Relaxed structures: CaLaAlS4

In CaLaAlS4, a fraction x of the Al atoms was replaced by Ga. Every composition used one cell of 14 atoms with 2 of these sites, and the atoms and the lattice relaxed.

CaLaAlS4 (P21/m), unstable to distortion according to a learned potential, relaxed in HSE06 (VASP):
{"group": "P2_1/m", "cell": {"a": 6.589, "b": 6.654, "c": 7.861, "beta": 107.29}, "sites": [["Al", "2e", 0.2579, 0.75, 0.1986], ["Ca", "2e", 0.244, 0.25, 0.4347], ["La", "2e", 0.2826, 0.25, 0.9462], ["S", "2e", 0.0558, 0.75, 0.3771], ["S", "2e", 0.0747, 0.75, 0.9099], ["S", "4f", 0.4924, 0.0021, 0.2557]]}

Ca2La2AlGaS8 (Pm), unstable to distortion according to a learned potential, relaxed in PBEsol (VASP):
{"group": "Pm", "cell": {"a": 6.516, "b": 6.527, "c": 7.786, "beta": 107.46}, "sites": [["Al", "1b", 0.2617, 0.5, 0.1998], ["Ca", "1a", 0.2513, 0, 0.4372], ["Ca", "1b", 0.7542, 0.5, 0.5638], ["Ga", "1a", 0.7388, 0, 0.801], ["La", "1a", 0.2766, 0, 0.9437], ["La", "1b", 0.72, 0.5, 0.0556], ["S", "1a", 0.9246, 0, 0.0977], ["S", "1a", 0.9396, 0, 0.6143], ["S", "1b", 0.0611, 0.5, 0.3831], ["S", "1b", 0.0768, 0.5, 0.9064], ["S", "2c", 0.4975, 0.2588, 0.7413], ["S", "2c", 0.5002, 0.2435, 0.2574]]}

Ca2La2AlGaS8 (Pm), unstable to distortion according to a learned potential, relaxed in r2SCAN (VASP):
{"group": "Pm", "cell": {"a": 6.599, "b": 6.663, "c": 7.864, "beta": 107.38}, "sites": [["Al", "1b", 0.2601, 0.5, 0.1999], ["Ca", "1a", 0.2493, 0, 0.4363], ["Ca", "1b", 0.7569, 0.5, 0.5648], ["Ga", "1a", 0.7402, 0, 0.8008], ["La", "1a", 0.278, 0, 0.9449], ["La", "1b", 0.7187, 0.5, 0.0547], ["S", "1a", 0.9254, 0, 0.0945], ["S", "1a", 0.9427, 0, 0.6183], ["S", "1b", 0.0586, 0.5, 0.3786], ["S", "1b", 0.0759, 0.5, 0.9101], ["S", "2c", 0.4936, 0.2476, 0.2562], ["S", "2c", 0.5035, 0.2552, 0.7423]]}

CaLaGaS4 (P21/m), unstable to distortion according to a learned potential, relaxed in PBEsol (VASP):
{"group": "P2_1/m", "cell": {"a": 6.513, "b": 6.529, "c": 7.784, "beta": 107.4}, "sites": [["Ca", "2e", 0.2514, 0.25, 0.4378], ["Ga", "2e", 0.2616, 0.75, 0.1987], ["La", "2e", 0.2757, 0.25, 0.9429], ["S", "2e", 0.0616, 0.75, 0.3863], ["S", "2e", 0.075, 0.75, 0.9019], ["S", "4f", 0.4972, 0.5089, 0.7423]]}

CaLaGaS4 (P21/m), unstable to distortion according to a learned potential, relaxed in r2SCAN (VASP):
{"group": "P2_1/m", "cell": {"a": 6.596, "b": 6.669, "c": 7.868, "beta": 107.35}, "sites": [["Ca", "2e", 0.249, 0.25, 0.4366], ["Ga", "2e", 0.2597, 0.75, 0.1989], ["La", "2e", 0.2782, 0.25, 0.944], ["S", "2e", 0.0581, 0.75, 0.3819], ["S", "2e", 0.0735, 0.75, 0.9053], ["S", "4f", 0.4967, 0.0051, 0.2568]]}
